Relaxed structures: WRh3

Films of WRh3 with (100) faces were cut to different thicknesses. Each has the bulk's composition, and bare surfaces. The in-plane lattice was held at the bulk's, and all atoms relaxed.

The (100) surface of WRh3 (I4/mmm), 3.8 Å film, relaxed in r2SCAN:
16
Lattice="3.8352 0 0 0 15.3341 0 0 0 14.9103" pbc="T T F"
Rh 0 0 5.95
Rh 1.918 2.072 6.045
Rh 1.918 13.262 6.045
Rh 0 4.246 6.534
Rh 0 11.088 6.534
Rh 0 7.667 7.119
W 1.918 5.784 7.326
W 1.918 9.55 7.326
W 0 1.883 7.585
W 0 13.451 7.585
Rh 1.918 0 7.791
Rh 1.918 3.421 8.376
Rh 1.918 11.913 8.376
Rh 0 5.595 8.865
Rh 0 9.739 8.865
Rh 1.918 7.667 8.96

The (100) surface of WRh3 (I4/mmm), 3.8 Å film, relaxed in PBEsol:
16
Lattice="3.8191 0 0 0 15.2609 0 0 0 14.9103" pbc="T T F"
Rh 0 0 6.006
Rh 1.909 2.045 6.11
Rh 1.909 13.216 6.11
Rh 0 4.165 6.552
Rh 0 11.096 6.552
Rh 0 7.63 7.073
W 1.91 5.771 7.249
W 1.91 9.49 7.249
W 0 1.86 7.662
W 0 13.401 7.661
Rh 1.91 0 7.838
Rh 1.91 3.466 8.358
Rh 1.909 11.795 8.358
Rh 0 5.585 8.8
Rh 0 9.676 8.8
Rh 1.91 7.63 8.905

The (100) surface of WRh3 (I4/mmm), 5.7 Å film, relaxed in r2SCAN:
24
Lattice="3.8352 0 0 0 15.3341 0 0 0 16.8199" pbc="T T F"
Rh 0 4.082 6.437
Rh 0 7.667 6.448
Rh 0 11.252 6.437
Rh 1.918 1.916 6.628
W 1.918 5.717 6.584
W 1.918 9.617 6.584
Rh 1.918 13.418 6.628
Rh 0 0 6.655
Rh 1.918 0 8.41
W 0 1.977 8.41
Rh 1.918 3.935 8.41
Rh 0 5.835 8.41
Rh 1.918 7.667 8.41
Rh 0 9.499 8.41
Rh 1.918 11.399 8.41
W 0 13.358 8.41
Rh 0 0 10.165
Rh 1.918 1.916 10.192
W 1.918 5.717 10.236
W 1.918 9.617 10.236
Rh 1.918 13.418 10.192
Rh 0 4.082 10.383
Rh 0 7.667 10.372
Rh 0 11.252 10.383

The (100) surface of WRh3 (I4/mmm), 5.7 Å film, relaxed in PBEsol:
24
Lattice="3.8191 0 0 0 15.2609 0 0 0 16.8199" pbc="T T F"
Rh 0 4.009 6.484
Rh 0 7.631 6.473
Rh 0 11.252 6.485
Rh 1.91 1.914 6.629
W 1.91 5.703 6.574
W 1.91 9.558 6.574
Rh 1.909 13.347 6.629
Rh 0 0 6.656
Rh 1.91 0 8.41
W 0 1.967 8.41
Rh 1.91 3.922 8.41
Rh 0 5.797 8.41
Rh 1.91 7.63 8.41
Rh 0 9.464 8.41
Rh 1.91 11.339 8.41
W 0 13.294 8.41
Rh 0 0 10.164
Rh 1.91 1.914 10.191
W 1.91 5.703 10.246
W 1.91 9.558 10.246
Rh 1.909 13.347 10.191
Rh 0 4.009 10.335
Rh 0 7.63 10.347
Rh 0 11.252 10.335

The (100) surface of WRh3 (I4/mmm), 7.6 Å film, relaxed in r2SCAN:
32
Lattice="3.8352 0 0 0 15.3341 0 0 0 18.7295" pbc="T T F"
Rh 0 0 6.499
Rh 1.918 1.968 6.483
Rh 0 4.101 6.501
Rh 0 7.667 6.546
Rh 0 11.233 6.501
Rh 1.918 13.366 6.483
W 1.918 5.778 6.745
W 1.918 9.556 6.745
W 0 1.996 8.127
W 0 13.339 8.127
Rh 1.918 0 8.286
Rh 1.918 3.895 8.436
Rh 1.918 11.439 8.436
Rh 0 5.816 8.478
Rh 1.918 7.667 8.517
Rh 0 9.519 8.478
Rh 0 0 10.212
Rh 1.918 1.852 10.251
Rh 0 3.772 10.293
Rh 0 11.562 10.293
Rh 1.918 13.483 10.251
Rh 0 7.667 10.444
W 1.918 5.671 10.603
W 1.918 9.663 10.603
W 0 1.889 11.984
W 0 13.445 11.984
Rh 1.918 0 12.183
Rh 1.918 3.566 12.228
Rh 0 5.699 12.247
Rh 1.918 7.667 12.231
Rh 0 9.635 12.247
Rh 1.918 11.768 12.228

The (100) surface of WRh3 (I4/mmm), 7.6 Å film, relaxed in PBEsol:
32
Lattice="3.8191 0 0 0 15.2609 0 0 0 18.7295" pbc="T T F"
Rh 0 0 6.52
Rh 1.91 1.953 6.504
Rh 0 4.048 6.528
Rh 0 11.213 6.529
Rh 1.91 13.308 6.504
Rh 0 7.63 6.56
W 1.91 5.747 6.735
W 1.91 9.514 6.735
W 0 1.976 8.157
W 0 13.284 8.157
Rh 1.91 0 8.302
Rh 1.91 3.872 8.435
Rh 1.91 11.389 8.435
Rh 0 5.781 8.473
Rh 1.91 7.63 8.51
Rh 0 9.48 8.473
Rh 0 0 10.219
Rh 1.91 1.849 10.257
Rh 0 3.759 10.294
Rh 0 11.502 10.294
Rh 1.91 13.412 10.257
Rh 0 7.63 10.428
W 1.91 5.654 10.573
W 1.91 9.607 10.573
W 0 1.883 11.994
W 0 13.378 11.994
Rh 1.91 0 12.17
Rh 1.91 3.582 12.201
Rh 0 5.678 12.225
Rh 1.91 7.63 12.209
Rh 0 9.583 12.225
Rh 1.91 11.678 12.201

The (100) surface of WRh3 (I4/mmm), 9.5 Å film, relaxed in r2SCAN:
40
Lattice="3.8352 0 0 0 15.3341 0 0 0 20.639" pbc="T T F"
Rh 0 4.022 6.475
Rh 0 7.667 6.452
Rh 0 11.312 6.475
Rh 0 0 6.612
Rh 1.918 1.909 6.579
W 1.918 5.695 6.63
W 1.918 9.639 6.63
Rh 1.918 13.425 6.579
W 0 1.966 8.281
W 0 13.368 8.281
Rh 1.918 0 8.42
Rh 1.918 3.879 8.448
Rh 0 5.81 8.376
Rh 1.918 7.667 8.354
Rh 0 9.525 8.376
Rh 1.918 11.456 8.448
Rh 0 0 10.32
Rh 1.918 1.871 10.32
Rh 0 3.83 10.32
W 1.918 5.692 10.32
Rh 0 7.667 10.32
W 1.918 9.642 10.32
Rh 0 11.504 10.32
Rh 1.918 13.463 10.32
Rh 1.918 0 12.219
Rh 1.918 3.879 12.191
Rh 1.918 11.456 12.191
Rh 0 5.81 12.263
Rh 1.918 7.667 12.285
Rh 0 9.525 12.263
W 0 1.966 12.358
W 0 13.368 12.358
Rh 0 0 14.027
W 1.918 5.695 14.01
W 1.918 9.639 14.01
Rh 1.918 1.909 14.06
Rh 1.918 13.425 14.06
Rh 0 4.022 14.164
Rh 0 7.667 14.187
Rh 0 11.312 14.164

The (100) surface of WRh3 (I4/mmm), 9.5 Å film, relaxed in PBEsol:
40
Lattice="3.8191 0 0 0 15.2609 0 0 0 20.639" pbc="T T F"
Rh 0 3.974 6.513
Rh 0 7.63 6.475
Rh 0 11.287 6.513
Rh 0 0 6.627
Rh 1.91 1.899 6.592
W 1.91 5.671 6.633
W 1.909 9.59 6.633
Rh 1.909 13.362 6.592
W 0 1.952 8.301
W 0 13.309 8.301
Rh 1.91 0 8.428
Rh 0 5.778 8.387
Rh 1.91 7.63 8.365
Rh 0 9.483 8.387
Rh 1.91 3.86 8.452
Rh 1.91 11.401 8.452
Rh 0 0 10.32
Rh 1.91 1.867 10.32
Rh 0 3.814 10.32
W 1.91 5.671 10.32
Rh 0 7.63 10.32
W 1.91 9.59 10.32
Rh 0 11.447 10.32
Rh 1.909 13.394 10.32
Rh 1.91 0 12.211
Rh 1.91 3.86 12.187
Rh 1.91 11.401 12.187
W 0 1.952 12.338
Rh 0 5.778 12.252
Rh 1.91 7.63 12.274
Rh 0 9.483 12.252
W 0 13.309 12.338
Rh 0 0 14.012
Rh 1.91 1.899 14.047
W 1.91 5.671 14.006
W 1.91 9.59 14.006
Rh 1.909 13.362 14.047
Rh 0 3.974 14.126
Rh 0 11.287 14.126
Rh 0 7.631 14.164
